Relaxed structures: GeO2

Shear strain was applied to GeO2 between [001] and [100]. The strain is the decrease of the right angle between them, in hundredths of a radian. Only the atoms relaxed in the strained cells.

GeO2 (P42/mnm), +1.8% shear strain between [001] and [100], relaxed in PBEsol (our DFT code):
{"group": "P2_1/c", "cell": {"a": 2.884, "b": 4.428, "c": 5.241, "beta": 122.35}, "sites": [["Ge", "2a", 0, 0, 0], ["O", "4e", 0.3078, 0.6938, 0.3064]]}

GeO2 (P42/mnm), +1.8% shear strain between [001] and [100], relaxed in SOGGA (VASP):
{"group": "P2_1/c", "cell": {"a": 2.882, "b": 4.416, "c": 5.23, "beta": 122.4}, "sites": [["Ge", "2a", 0, 0, 0], ["O", "4e", 0.3072, 0.6937, 0.3059]]}

GeO2 (P42/mnm), +1.8% shear strain between [001] and [100], relaxed in HSE06 (our DFT code):
{"group": "P2_1/c", "cell": {"a": 2.862, "b": 4.409, "c": 5.213, "beta": 122.26}, "sites": [["Ge", "2a", 0, 0, 0], ["O", "4e", 0.3075, 0.6936, 0.3063]]}

GeO2 (P42/mnm), +1.8% shear strain between [001] and [100], relaxed in AM05 (SIESTA):
{"group": "P2_1/c", "cell": {"a": 2.923, "b": 4.459, "c": 5.288, "beta": 122.52}, "sites": [["Ge", "2a", 0, 0, 0], ["O", "4e", 0.3075, 0.6926, 0.3061]]}

GeO2 (P42/mnm), +3.6% shear strain between [001] and [100], relaxed in r2SCAN (our DFT code):
{"group": "P2_1/c", "cell": {"a": 2.871, "b": 4.411, "c": 5.176, "beta": 121.6}, "sites": [["Ge", "2a", 0, 0, 0], ["O", "4e", 0.3077, 0.6934, 0.3052]]}

GeO2 (P42/mnm), +3.6% shear strain between [001] and [100], relaxed in PBEsol (our DFT code):
{"group": "P2_1/c", "cell": {"a": 2.885, "b": 4.428, "c": 5.198, "beta": 121.62}, "sites": [["Ge", "2a", 0, 0, 0], ["O", "4e", 0.3081, 0.6929, 0.3054]]}

GeO2 (P42/mnm), +3.6% shear strain between [001] and [100], relaxed in SOGGA (VASP):
{"group": "P2_1/c", "cell": {"a": 2.882, "b": 4.416, "c": 5.186, "beta": 121.67}, "sites": [["Ge", "2a", 0, 0, 0], ["O", "4e", 0.3079, 0.6932, 0.3052]]}

GeO2 (P42/mnm), +3.6% shear strain between [001] and [100], relaxed in HSE06 (our DFT code):
{"group": "P2_1/c", "cell": {"a": 2.863, "b": 4.409, "c": 5.17, "beta": 121.53}, "sites": [["Ge", "2a", 0, 0, 0], ["O", "4e", 0.3081, 0.6931, 0.3056]]}

GeO2 (P42/mnm), +3.6% shear strain between [001] and [100], relaxed in AM05 (SIESTA):
{"group": "P2_1/c", "cell": {"a": 2.924, "b": 4.459, "c": 5.244, "beta": 121.8}, "sites": [["Ge", "2a", 0, 0, 0], ["O", "4e", 0.3081, 0.6919, 0.3053]]}

GeO2 (P42/mnm), +5.4% shear strain between [001] and [100], relaxed in r2SCAN (our DFT code):
{"group": "P2_1/c", "cell": {"a": 2.871, "b": 4.411, "c": 5.133, "beta": 120.87}, "sites": [["Ge", "2a", 0, 0, 0], ["O", "4e", 0.308, 0.6925, 0.3042]]}

GeO2 (P42/mnm), +5.4% shear strain between [001] and [100], relaxed in PBEsol (our DFT code):
{"group": "P2_1/c", "cell": {"a": 2.885, "b": 4.428, "c": 5.154, "beta": 120.89}, "sites": [["Ge", "2a", 0, 0, 0], ["O", "4e", 0.3084, 0.692, 0.3043]]}

GeO2 (P42/mnm), +5.4% shear strain between [001] and [100], relaxed in SOGGA (VASP):
{"group": "P2_1/c", "cell": {"a": 2.883, "b": 4.416, "c": 5.143, "beta": 120.94}, "sites": [["Ge", "2a", 0, 0, 0], ["O", "4e", 0.3082, 0.6922, 0.3041]]}

GeO2 (P42/mnm), +5.4% shear strain between [001] and [100], relaxed in HSE06 (our DFT code):
{"group": "P2_1/c", "cell": {"a": 2.863, "b": 4.409, "c": 5.127, "beta": 120.8}, "sites": [["Ge", "2a", 0, 0, 0], ["O", "4e", 0.3084, 0.6923, 0.3047]]}

GeO2 (P42/mnm), +5.4% shear strain between [001] and [100], relaxed in AM05 (SIESTA):
{"group": "P2_1/c", "cell": {"a": 2.924, "b": 4.459, "c": 5.2, "beta": 121.07}, "sites": [["Ge", "2a", 0, 0, 0], ["O", "4e", 0.3078, 0.6901, 0.3033]]}
